Relaxed structures: CaNb2O6

In CaNb2O6, a fraction x of the Ca atoms was replaced by Cd. Every composition used one cell of 18 atoms with 2 of these sites, and the atoms and the lattice relaxed.

CaNb2O6 (P-31m), relaxed in r2SCAN (VASP):
{"group": "P-31m", "cell": {"a": 5.28, "c": 4.959}, "sites": [["Ca", "1a", 0, 0, 0], ["Nb", "2d", "1/3", "2/3", 0.5], ["O", "6k", 0, 0.3698, 0.2832]]}

CaNb2O6 (P-31m), relaxed in PBEsol (VASP):
{"group": "P-31m", "cell": {"a": 5.254, "c": 4.942}, "sites": [["Ca", "1a", 0, 0, 0], ["Nb", "2d", "1/3", "2/3", 0.5], ["O", "6k", 0, 0.3684, 0.7175]]}

CdNb2O6 (P-31m), relaxed in r2SCAN (VASP):
{"group": "P-31m", "cell": {"a": 5.275, "c": 4.764}, "sites": [["Cd", "1a", 0, 0, 0], ["Nb", "2d", "1/3", "2/3", 0.5], ["O", "6k", 0, 0.3656, 0.2769]]}

CdNb2O6 (started in P-31m), relaxed in PBEsol (VASP):
{"group": "C2/m", "cell": {"a": 5.252, "b": 9.097, "c": 4.746, "beta": 90.01}, "sites": [["Cd", "2a", 0, 0, 0], ["Nb", "4h", 0, 0.3333, 0.5], ["O", "4i", 0.1354, 0.5, 0.7239], ["O", "8j", 0.1823, 0.1823, 0.7239]]}
